Computed properties of FeAgO4 (I-4)

This crystal was derived from RuAgO4 (I-4) by replacing Ru by Fe.

How was it computed?
The geometry is from PBEsol (our DFT code, 420 eV cutoff) under symmetry constraints. Single-point runs followed with r2SCAN+SOC (VASP). Values from the machine-learned potential MACE-MPA-0 follow a separate relaxation.

Computing times, on virtual CPUs of a shared AMD EPYC server
Method | k-points | One run
PBEsol (our DFT code) | 9×9×9 | 84 s on 1 CPU
r2SCAN+SOC (VASP) | 9×9×9 | not given
r2SCAN (our DFT code) | 9×9×9 | 61 s on 1 CPU
MACE-MPA-0 | n/a | under 1 s on 1 CPU
PBEsol+DMFT (w2dynamics) | 10×10×10 | not given
One run is the wall time to compute the 6-atom cell from scratch, at fixed geometry with those k-points, plus any analysis of its bands, orbitals and charges, which differs between methods. DMFT's k-points and times are for primitive cells, which can have fewer atoms, and one run covers its bands and all the iterations of its loop.

PBEsol often misses the gap of magnetic compounds like this one. Bulk FeAgO4 was computed with parallel spins. At its relaxed geometry under PBEsol, the lower of two antiparallel starts ends within 15 meV per magnetic atom, so the true order is left open.

Where are the atoms?
The crystal is tetragonal (I-4). Its primitive cell in extended XYZ format, in Å:
6
Lattice="-3.0686 3.0686 2.2654 3.0686 -3.0686 2.2654 3.0686 3.0686 -2.2654" pbc="T T T"
O 1.946 0.733 -0.188
O 2.335 -1.123 2.454
O 1.123 2.335 2.077
O 0.733 4.191 0.188
Fe 0 3.069 1.133
Ag 0 0 0

What does the calculation predict?
Property | Method and value
Formation energy (eV/atom) | PBEsol gives −0.573
Spin moment per atom (μB) | PBEsol gives 0.17, r2SCAN+SOC gives 0.19
Volume per atom (Å³) | PBEsol gives 14.22, MACE-MPA-0 gives 15.99
Bulk modulus (GPa) | PBEsol gives 18, MACE-MPA-0 gives 26

It has no band gap in PBEsol, and the states at the Fermi level are mainly O p and Fe d. LDA in the program VASP disagrees on the formation energy, giving −0.786 eV/atom. The hybrid HSE06 in our DFT code has no result, as its relaxation didn't settle in 14 steps. Dynamical mean-field theory (PBEsol+DMFT in w2dynamics; U = 7.2 eV and J = 0.82 eV on Fe d; a static U of 8 eV on O p) describes the paramagnet at 600 K. Such results depend on U and J, and some true Mott insulators stay metals. The paramagnet is a bad metal, in which d electrons of Fe scatter too strongly to form quasiparticles, so it has no mass enhancement. It has unscreened d moments of up to 0.9 μB.

What is known of its stability?
At 0 K, PBEsol finds no imaginary vibration at the zone centre.